Computed properties of Ca12SnSi3O4 (Im-3m)

This crystal was modelled from Ca3SnO (Pm-3m) by replacing 75% of the Sn by Si in an ordered pattern.

We optimised the atoms and lattice with plane-wave r2SCAN in VASP, keeping the symmetry. We then ran the hybrid HSE06 (VASP) on the result. For comparison we relaxed it with PBEsol (VASP) and the machine-learned potential MACE-MPA-0.

Computing times, on virtual CPUs of a shared Intel Xeon server
Method | k-points | One run
r2SCAN (VASP) | 3×3×3 | not given
PBEsol (VASP) | 3×3×3 | not given
SCAN (GPAW) | 3×3×3 | 11 min on 8 CPUs
HSE06 (VASP) | 2×2×2 | not given
PBE0 (VASP) | 2×2×2 | not given
MACE-MPA-0 | n/a | under 1 s on 1 CPU
One run is the wall time to compute the 20-atom cell from scratch, at fixed geometry with those k-points, plus any analysis of its bands, orbitals and charges, which differs between methods.

Optical values are for the mean permittivity over polarisations, from direct transitions, broadened by 0.1 eV or more, and lack excitons, local fields and phonons. They have a k-mesh of their own (4×4×4), which can leave them a few per cent off. For HSE06 they come from the transitions of r2SCAN, all moved by the difference between the direct gaps, which can jump by a few tenths of an eV where that gap changes its k-point or its bands. The onset of absorption is not the band gap. In tests on known crystals, it was typically 23% too low in PBEsol and 8% too low in r2SCAN, but 9% too high with the hybrid HSE06.

{"space_group": "Im-3m (No. 229)", "abc_angstrom": [9.475, 9.475, 9.475], "angles": [90, 90, 90], "sites": [["O", "8c", 0.25, 0.25, 0.25], ["Ca", "24h", 0, 0.252, 0.252], ["Si", "6b", 0, 0, 0.5], ["Sn", "2a", 0, 0, 0]]}

Property | Method and value
Band gap (eV) | r2SCAN gives 0.17, HSE06 gives 0.47, PBEsol gives 0.00
Formation energy (eV/atom) | r2SCAN gives −1.682, PBEsol gives −1.585, MACE-MPA-0 gives −1.572
Volume per atom (Å³) | r2SCAN gives 21.27, PBEsol gives 20.66, MACE-MPA-0 gives 22.05
Onset of strong absorption (10 per μm), in eV | r2SCAN gives 0.47, HSE06 gives 0.69
Reflectance at 589 nm (%) | r2SCAN gives 27.7, HSE06 gives 32.5, PBEsol gives 40.6
Refractive index at 589 nm | r2SCAN gives 2.98, HSE06 gives 2.93, PBEsol gives 3.76

The r2SCAN gap is so narrow that the bands may be crossed or inverted. PBE0 typically makes a semiconductor's gap 0.5 eV too wide. The hybrid PBE0 in the program VASP disagrees on the band gap, giving 1.05 eV.

At 0 K, PBEsol finds it unstable, with imaginary vibration at the zone centre (down to 29i cm⁻¹).